Relaxed structures: Hg2ZnSTe2

The amount of As in Hg2ZnSTe2 was varied, by putting it in place of one Te atom (site 2 of 4) in cells of 36, 24 and 12 atoms. In each cell the atoms and the lattice relaxed.

Hg2ZnSTe2 (Cm), relaxed in r2SCAN (our DFT code):
{"group": "Cm", "cell": {"a": 14.607, "b": 4.373, "c": 12.427, "beta": 115.74}, "sites": [["Hg", "2a", 0.1807, 0.5, 0.8435], ["Hg", "2a", 0.3404, 0, 0.6919], ["Hg", "2a", 0.351, 0, 0.1622], ["Hg", "2a", 0.4984, 0.5, 0.4895], ["S", "2a", 0.0029, 0.5, 0.1126], ["S", "2a", 0.3453, 0.5, 0.8185], ["Te", "2a", 0.0026, 0.5, 0.6308], ["Te", "2a", 0.1552, 0, 0.9665], ["Te", "2a", 0.168, 0, 0.4418], ["Te", "2a", 0.3198, 0.5, 0.2821], ["Zn", "2a", 0.1454, 0.5, 0.3047], ["Zn", "2a", 0.4902, 0.5, 0.006]]}

Hg2ZnSTe2 (Cm), relaxed in N12 (VASP):
{"group": "Cm", "cell": {"a": 14.541, "b": 4.371, "c": 12.383, "beta": 115.54}, "sites": [["Hg", "2a", 0.1805, 0.5, 0.8442], ["Hg", "2a", 0.3399, 0, 0.6904], ["Hg", "2a", 0.3501, 0, 0.163], ["Hg", "2a", 0.499, 0.5, 0.4906], ["S", "2a", 0.0027, 0.5, 0.1127], ["S", "2a", 0.3454, 0.5, 0.8185], ["Te", "2a", 0.0035, 0.5, 0.6311], ["Te", "2a", 0.1558, 0, 0.967], ["Te", "2a", 0.1682, 0, 0.4408], ["Te", "2a", 0.3204, 0.5, 0.2833], ["Zn", "2a", 0.1447, 0.5, 0.3034], ["Zn", "2a", 0.4898, 0.5, 0.005]]}

Hg2ZnSTe2 (Cm), relaxed in r2SCAN+D4 (our DFT code):
{"group": "Cm", "cell": {"a": 14.555, "b": 4.351, "c": 12.367, "beta": 115.79}, "sites": [["Hg", "2a", 0.1814, 0.5, 0.8438], ["Hg", "2a", 0.3392, 0, 0.6908], ["Hg", "2a", 0.3514, 0, 0.162], ["Hg", "2a", 0.4985, 0.5, 0.49], ["S", "2a", 0.0031, 0.5, 0.1122], ["S", "2a", 0.3454, 0.5, 0.8182], ["Te", "2a", 0.0025, 0.5, 0.6314], ["Te", "2a", 0.155, 0, 0.9666], ["Te", "2a", 0.1681, 0, 0.4419], ["Te", "2a", 0.3197, 0.5, 0.2821], ["Zn", "2a", 0.1456, 0.5, 0.3047], ["Zn", "2a", 0.4902, 0.5, 0.0062]]}

Hg2ZnSTe2 (Cm), relaxed in HSE06 (our DFT code):
{"group": "Cm", "cell": {"a": 14.493, "b": 4.414, "c": 12.37, "beta": 115.18}, "sites": [["Hg", "2a", 0.0024, 0, 0.5086], ["Hg", "2a", 0.1501, 0.5, 0.8355], ["Hg", "2a", 0.1589, 0.5, 0.3102], ["Hg", "2a", 0.3201, 0, 0.1551], ["S", "2a", 0.1563, 0, 0.1852], ["S", "2a", 0.4979, 0, 0.8875], ["Te", "2a", 0.1786, 0, 0.7173], ["Te", "2a", 0.3316, 0.5, 0.5565], ["Te", "2a", 0.343, 0.5, 0.034], ["Te", "2a", 0.4965, 0, 0.3695], ["Zn", "2a", 0.0104, 0, 0.9965], ["Zn", "2a", 0.3542, 0, 0.6943]]}

As substituting for Te (site 2 of 4) in Hg2ZnSTe2 (Cm), 8.33% As, relaxed in r2SCAN (our DFT code):
36
Lattice="7.3009 -6.5197 -0.04 -7.3009 -6.5197 0.04 5.3717 0 -11.1125" pbc="T T T"
Zn 12.625 -6.52 -11.099
Zn 5.208 -8.674 -11.048
Zn 5.208 -4.365 -11.048
S 4.825 -10.852 -9.873
S 4.791 -6.52 -9.861
S 4.825 -2.187 -9.873
Hg 2.251 -6.52 -9.532
Hg 2.329 -10.844 -9.338
Hg 2.329 -2.196 -9.338
Te 1.231 -8.665 -7.974
Te 8.531 -6.52 -8.032
Te 1.231 -4.374 -7.974
Zn 5.866 -10.863 -7.74
Zn 5.862 -6.52 -7.742
Zn 5.866 -2.177 -7.74
Te 5.461 -8.69 -6.21
Te -1.895 -6.52 -6.177
Te 5.461 -4.349 -6.21
Hg 2.736 -8.676 -5.661
Hg 9.95 -6.52 -5.674
Hg 2.736 -4.363 -5.661
Te 1.997 -6.52 -4.072
Te 2.043 -10.846 -4.049
Te 2.043 -2.193 -4.049
Hg -0.683 -10.824 -3.419
Hg -0.745 -6.52 -3.437
Hg -0.683 -2.215 -3.419
S 6.09 -6.52 -2.058
S -1.325 -8.685 -2.001
S -1.325 -4.355 -2.001
Hg 3.585 -6.52 -1.76
Hg -3.857 -8.451 -1.556
Hg -3.857 -4.588 -1.556
Te 2.457 -8.709 -0.447
Te 2.457 -4.33 -0.447
As -4.906 -6.52 -0.284

As substituting for Te (site 2 of 4) in Hg2ZnSTe2 (Cm), 8.33% As, relaxed in PBEsol (our DFT code):
36
Lattice="7.2389 -6.4634 -0.0349 -7.2389 -6.4634 0.0349 5.319 0 -11.0001" pbc="T T T"
Zn 12.507 -6.463 -10.982
Zn 5.152 -8.602 -10.936
Zn 5.152 -4.325 -10.936
S 4.771 -10.761 -9.779
S 4.742 -6.463 -9.767
S 4.771 -2.166 -9.779
Hg 2.231 -6.463 -9.421
Hg 2.301 -10.753 -9.242
Hg 2.301 -2.174 -9.242
Te 1.213 -8.589 -7.892
Te 8.453 -6.463 -7.939
Te 1.213 -4.337 -7.892
Zn 5.807 -10.773 -7.661
Zn 5.807 -6.463 -7.663
Zn 5.807 -2.154 -7.661
Te 5.416 -8.617 -6.139
Te -1.874 -6.463 -6.106
Te 5.416 -4.31 -6.139
Hg 2.709 -8.609 -5.598
Hg 9.871 -6.463 -5.601
Hg 2.709 -4.318 -5.598
Te 2.02 -10.753 -3.998
Te 1.979 -6.463 -4.03
Te 2.02 -2.174 -3.998
Hg -0.694 -10.741 -3.398
Hg -0.738 -6.463 -3.399
Hg -0.694 -2.186 -3.398
S 6.033 -6.463 -2.051
S -1.311 -8.611 -2.001
S -1.311 -4.315 -2.001
Hg 3.551 -6.463 -1.74
Hg -3.808 -8.388 -1.55
Hg -3.808 -4.539 -1.55
Te 2.437 -8.637 -0.44
Te 2.437 -4.289 -0.44
As -4.858 -6.463 -0.284

As substituting for Te (site 2 of 4) in Hg2ZnSTe2 (Cm), 8.33% As, relaxed in N12 (VASP):
36
Lattice="7.2742 -6.5122 -0.0307 -7.2742 -6.5122 0.0307 5.3381 0 -11.0866" pbc="T T T"
Zn 12.573 -6.512 -11.084
Zn 5.169 -8.662 -11.026
Zn 5.169 -4.362 -11.026
S 4.792 -10.833 -9.847
S 4.752 -6.512 -9.838
S 4.792 -2.191 -9.847
Hg 2.204 -6.512 -9.484
Hg 2.3 -10.84 -9.309
Hg 2.3 -2.185 -9.309
Te 8.488 -6.512 -7.99
Te 1.216 -8.662 -7.948
Te 1.216 -4.362 -7.948
Zn 5.831 -10.847 -7.729
Zn 5.822 -6.512 -7.735
Zn 5.831 -2.177 -7.729
Te 5.439 -8.68 -6.2
Te -1.878 -6.512 -6.177
Te 5.439 -4.345 -6.2
Hg 2.723 -8.671 -5.642
Hg 9.931 -6.512 -5.648
Hg 2.723 -4.353 -5.642
Te 1.995 -6.512 -4.067
Te 2.033 -10.838 -4.041
Te 2.033 -2.187 -4.041
Hg -0.685 -10.815 -3.424
Hg -0.732 -6.512 -3.432
Hg -0.685 -2.21 -3.424
S -1.316 -8.674 -1.998
S 6.056 -6.512 -2.045
S -1.316 -4.351 -1.998
Hg 3.551 -6.512 -1.749
Hg -3.852 -8.466 -1.567
Hg -3.852 -4.559 -1.567
Te 2.451 -8.698 -0.43
Te 2.451 -4.327 -0.43
As -4.874 -6.512 -0.301

As substituting for Te (site 2 of 4) in Hg2ZnSTe2 (Cm), 8.33% As, relaxed in r2SCAN+D4 (our DFT code):
36
Lattice="7.275 -6.487 -0.0416 -7.275 -6.487 0.0416 5.3555 0 -11.0597" pbc="T T T"
Zn 5.193 -8.632 -10.991
Zn 12.578 -6.487 -11.039
Zn 5.193 -4.342 -10.991
S 4.812 -10.799 -9.828
S 4.782 -6.487 -9.815
S 4.812 -2.175 -9.828
Hg 2.256 -6.487 -9.495
Hg 2.326 -10.784 -9.297
Hg 2.326 -2.19 -9.297
Te 8.502 -6.487 -8.001
Te 1.227 -8.617 -7.935
Te 1.227 -4.357 -7.935
Zn 5.848 -10.812 -7.702
Zn 5.849 -6.487 -7.703
Zn 5.848 -2.162 -7.702
Te 5.447 -8.647 -6.178
Te 5.447 -4.327 -6.178
Te -1.89 -6.487 -6.144
Hg 2.73 -8.632 -5.634
Hg 9.91 -6.487 -5.648
Hg 2.73 -4.342 -5.634
Te 2.036 -10.79 -4.025
Te 1.984 -6.487 -4.048
Te 2.036 -2.184 -4.025
Hg -0.687 -10.77 -3.41
Hg -0.751 -6.487 -3.419
Hg -0.687 -2.204 -3.41
S 6.076 -6.487 -2.052
S -1.321 -8.643 -1.99
S -1.321 -4.331 -1.99
Hg 3.584 -6.487 -1.756
Hg -3.838 -8.407 -1.546
Hg -3.838 -4.567 -1.546
Te 2.444 -8.664 -0.449
Te 2.444 -4.31 -0.449
As -4.897 -6.487 -0.277

As substituting for Te (site 2 of 4) in Hg2ZnSTe2 (Cm), 8.33% As, relaxed in HSE06 (our DFT code):
36
Lattice="7.275 -6.5254 -0.0307 -7.275 -6.5254 0.0307 5.3382 0 -11.1682" pbc="T T T"
Zn 12.591 -6.525 -11.175
Zn 5.175 -8.676 -11.111
Zn 5.175 -4.375 -11.111
S 4.784 -10.857 -9.912
S 4.742 -6.525 -9.901
S 4.784 -2.194 -9.912
Hg 2.189 -6.525 -9.559
Hg 2.295 -10.859 -9.38
Hg 2.295 -2.192 -9.38
Te 8.501 -6.525 -8.056
Te 1.231 -8.682 -8.006
Te 1.231 -4.369 -8.006
Zn 5.836 -10.868 -7.763
Zn 5.822 -6.525 -7.767
Zn 5.836 -2.183 -7.763
Te 5.42 -8.697 -6.21
Te -1.887 -6.525 -6.185
Te 5.42 -4.353 -6.21
Hg 2.694 -8.693 -5.681
Hg 9.915 -6.525 -5.698
Hg 2.694 -4.358 -5.681
Te 2.028 -10.862 -4.079
Te 1.997 -6.525 -4.095
Te 2.028 -2.188 -4.079
Hg -0.676 -10.841 -3.452
Hg -0.714 -6.525 -3.453
Hg -0.676 -2.21 -3.452
S 6.049 -6.525 -2.088
S -1.313 -8.693 -2.042
S -1.313 -4.358 -2.042
Hg 3.544 -6.525 -1.762
Hg -3.852 -8.473 -1.6
Hg -3.852 -4.578 -1.6
Te 2.474 -8.721 -0.441
Te 2.474 -4.33 -0.441
As -4.849 -6.525 -0.314

As substituting for Te (site 2 of 4) in Hg2ZnSTe2 (Cm), 12.5% As, relaxed in r2SCAN (our DFT code):
24
Lattice="-7.263 2.1559 0.052 0.0002 8.6244 -0.003 -1.8996 -2.1524 -11.1108" pbc="T T T"
Zn -1.962 2.133 -11.058
Zn -2.046 6.479 -11.04
S -2.478 -0.004 -9.854
S -2.442 4.317 -9.864
Hg -4.965 4.309 -9.568
Hg -5.003 0.013 -9.338
Te -6.027 2.208 -7.957
Te -6.025 6.428 -7.986
Zn -1.423 -0.023 -7.733
Zn -1.412 4.338 -7.725
Te -1.832 2.157 -6.197
Te -1.833 6.471 -6.169
Hg -4.575 6.425 -5.653
Hg -4.552 2.199 -5.629
Te -5.214 8.622 -4.058
Te -5.233 4.318 -3.973
Hg -0.71 2.119 -3.462
Hg -0.628 6.495 -3.386
S -1.324 -0.002 -1.995
S -1.244 4.304 -2.01
Hg -3.727 4.589 -1.558
Hg -3.866 8.381 -1.581
Te -4.813 2.181 -0.463
As -4.883 6.454 -0.277

As substituting for Te (site 2 of 4) in Hg2ZnSTe2 (Cm), 12.5% As, relaxed in PBEsol (our DFT code):
24
Lattice="-7.225 2.1399 0.0509 -0.0043 8.5454 -0.012 -1.8856 -2.12 -10.9764" pbc="T T T"
Zn -1.952 2.145 -10.932
Zn -2.037 6.434 -10.917
S -2.433 4.289 -9.757
S -2.464 0.011 -9.744
Hg -4.929 4.277 -9.435
Hg -4.956 0.025 -9.227
Te -5.992 2.197 -7.86
Te -5.992 6.382 -7.896
Zn -1.407 -0.006 -7.642
Zn -1.399 4.301 -7.638
Te -1.812 2.148 -6.114
Te -1.835 6.422 -6.101
Hg -4.514 2.17 -5.551
Hg -4.559 6.39 -5.568
Te -5.202 8.556 -3.989
Te -5.219 4.282 -3.928
Hg -0.723 2.12 -3.411
Hg -0.672 6.426 -3.404
S -1.304 -0.002 -1.993
S -1.248 4.277 -2.006
Hg -3.716 4.526 -1.556
Hg -3.803 8.307 -1.567
Te -4.787 2.155 -0.457
As -4.857 6.398 -0.277

As substituting for Te (site 2 of 4) in Hg2ZnSTe2 (Cm), 12.5% As, relaxed in N12 (VASP):
24
Lattice="-7.2595 2.1554 0.0451 -0.0027 8.6127 -0.0085 -1.906 -2.1418 -11.0669" pbc="T T T"
Zn -1.957 2.163 -11.043
Zn -2.065 6.471 -11.001
S -2.475 0.003 -9.822
S -2.472 4.325 -9.831
Hg -5.007 4.304 -9.489
Hg -4.989 0.019 -9.296
Te -6.021 2.197 -7.91
Te -6.032 6.438 -7.948
Zn -1.419 -0.013 -7.72
Zn -1.421 4.337 -7.723
Te -1.809 2.162 -6.185
Te -1.858 6.468 -6.171
Hg -4.513 2.177 -5.597
Hg -4.59 6.438 -5.606
Te -5.232 4.304 -3.971
Te -5.232 8.622 -4.027
Hg -0.705 2.131 -3.436
Hg -0.679 6.482 -3.437
S -1.31 -0.003 -1.992
S -1.25 4.31 -2.01
Hg -3.746 4.549 -1.568
Hg -3.843 8.392 -1.583
Te -4.811 2.172 -0.44
As -4.867 6.451 -0.295

As substituting for Te (site 2 of 4) in Hg2ZnSTe2 (Cm), 12.5% As, relaxed in r2SCAN+D4 (our DFT code):
24
Lattice="-7.2362 2.1438 0.0542 0.0013 8.5795 -0.0023 -1.8896 -2.1423 -11.058" pbc="T T T"
Zn -1.954 2.111 -10.996
Zn -2.035 6.449 -10.986
S -2.473 -0.007 -9.805
S -2.416 4.29 -9.819
Hg -4.923 4.288 -9.536
Hg -4.99 0.015 -9.292
Te -6.008 2.207 -7.922
Te -5.998 6.385 -7.95
Zn -1.418 -0.026 -7.693
Zn -1.397 4.313 -7.683
Te -1.828 2.144 -6.166
Te -1.815 6.434 -6.132
Hg -4.543 2.204 -5.601
Hg -4.549 6.373 -5.628
Te -5.193 8.574 -4.051
Te -5.217 4.297 -3.931
Hg -0.721 2.091 -3.454
Hg -0.619 6.465 -3.364
S -1.329 -0.004 -1.982
S -1.225 4.275 -2.002
Hg -3.87 8.343 -1.579
Hg -3.683 4.578 -1.541
Te -4.801 2.18 -0.466
As -4.87 6.42 -0.269

As substituting for Te (site 2 of 4) in Hg2ZnSTe2 (Cm), 12.5% As, relaxed in HSE06 (our DFT code):
24
Lattice="-7.2509 2.1747 0.023 0.0014 8.7038 -0.0038 -1.9406 -2.1714 -11.0696" pbc="T T T"
Zn -1.971 2.169 -11.056
Zn -2.079 6.537 -11.016
S -2.514 -0.006 -9.82
S -2.493 4.363 -9.829
Hg -5.015 4.358 -9.507
Hg -5.025 0.017 -9.295
Te -6.035 6.501 -7.967
Te -6.029 2.225 -7.942
Zn -1.442 -0.019 -7.692
Zn -1.442 4.374 -7.687
Te -1.863 2.178 -6.153
Te -1.874 6.531 -6.133
Hg -4.583 2.188 -5.599
Hg -4.615 6.492 -5.62
Te -5.245 4.346 -3.993
Te -5.229 8.692 -4.045
Hg -0.715 2.161 -3.451
Hg -0.663 6.551 -3.419
S -1.314 -0.001 -2.035
S -1.261 4.353 -2.044
Hg -3.762 4.589 -1.574
Hg -3.848 8.485 -1.58
Te -4.777 2.19 -0.468
As -4.829 6.515 -0.319

As substituting for Te (site 2 of 4) in Hg2ZnSTe2 (Cm), 25% As, relaxed in r2SCAN (our DFT code):
12
Lattice="0 -4.2732 0 -7.265 2.1366 0.0545 -1.8961 -2.1366 -10.9651" pbc="T T T"
Zn -1.908 -2.137 -10.914
S -2.424 -4.273 -9.731
Hg -4.959 -4.273 -9.471
Te -6.008 -2.137 -7.914
Zn -1.387 -4.273 -7.62
Te -1.822 -2.137 -6.079
Hg -4.555 -2.137 -5.573
Te -5.258 0 -3.93
Hg -0.725 -2.137 -3.335
S -1.315 -4.273 -1.938
Hg -3.886 0 -1.45
As -4.848 -2.137 -0.373

As substituting for Te (site 2 of 4) in Hg2ZnSTe2 (Cm), 25% As, relaxed in PBEsol (our DFT code):
12
Lattice="0 -4.2362 0 -7.2182 2.1181 0.0549 -1.8822 -2.1181 -10.8406" pbc="T T T"
Zn -1.899 -2.118 -10.789
S -2.421 -4.236 -9.631
Hg -4.931 -4.236 -9.347
Te -5.976 -2.118 -7.818
Zn -1.384 -4.236 -7.538
Te -1.816 -2.118 -6.007
Hg -4.531 -2.118 -5.494
Te -5.22 0 -3.862
Hg -0.724 -2.118 -3.32
S -1.299 -4.236 -1.938
Hg -3.811 0 -1.427
As -4.82 -2.118 -0.377

As substituting for Te (site 2 of 4) in Hg2ZnSTe2 (Cm), 25% As, relaxed in N12 (VASP):
12
Lattice="0 -4.2671 0 -7.2499 2.1336 0.0494 -1.8996 -2.1336 -10.9294" pbc="T T T"
Zn -1.932 -2.134 -10.884
S -2.449 -4.267 -9.707
Hg -4.992 -4.267 -9.409
Te -6.009 -2.134 -7.868
Zn -1.402 -4.267 -7.619
Te -1.812 -2.134 -6.078
Hg -4.528 -2.134 -5.542
Te -5.231 0 -3.91
Hg -0.706 -2.134 -3.347
S -1.301 -4.267 -1.948
Hg -3.849 0 -1.437
As -4.848 -2.134 -0.376

As substituting for Te (site 2 of 4) in Hg2ZnSTe2 (Cm), 25% As, relaxed in r2SCAN+D4 (our DFT code):
12
Lattice="0 -4.2521 0 -7.2398 2.126 0.0556 -1.8875 -2.126 -10.9118" pbc="T T T"
Zn -1.901 -2.126 -10.855
S -2.412 -4.252 -9.684
Hg -4.936 -4.252 -9.432
Te -5.987 -2.126 -7.878
Zn -1.379 -4.252 -7.58
Te -1.815 -2.126 -6.047
Hg -4.541 -2.126 -5.546
Te -5.24 0 -3.904
Hg -0.727 -2.126 -3.324
S -1.309 -4.252 -1.928
Hg -3.861 0 -1.439
As -4.838 -2.126 -0.373

As substituting for Te (site 2 of 4) in Hg2ZnSTe2 (Cm), 25% As, relaxed in HSE06 (our DFT code):
12
Lattice="0 -4.2777 0 -7.279 2.1389 0.0546 -1.8997 -2.1389 -10.9846" pbc="T T T"
Zn -1.908 -2.139 -10.948
S -2.446 -4.278 -9.75
Hg -4.977 -4.278 -9.438
Te -6.01 -2.139 -7.911
Zn -1.396 -4.278 -7.631
Te -1.842 -2.139 -6.079
Hg -4.569 -2.139 -5.56
Te -5.278 0 -3.935
Hg -0.735 -2.139 -3.369
S -1.31 -4.278 -1.98
Hg -3.872 0 -1.484
As -4.825 -2.139 -0.364
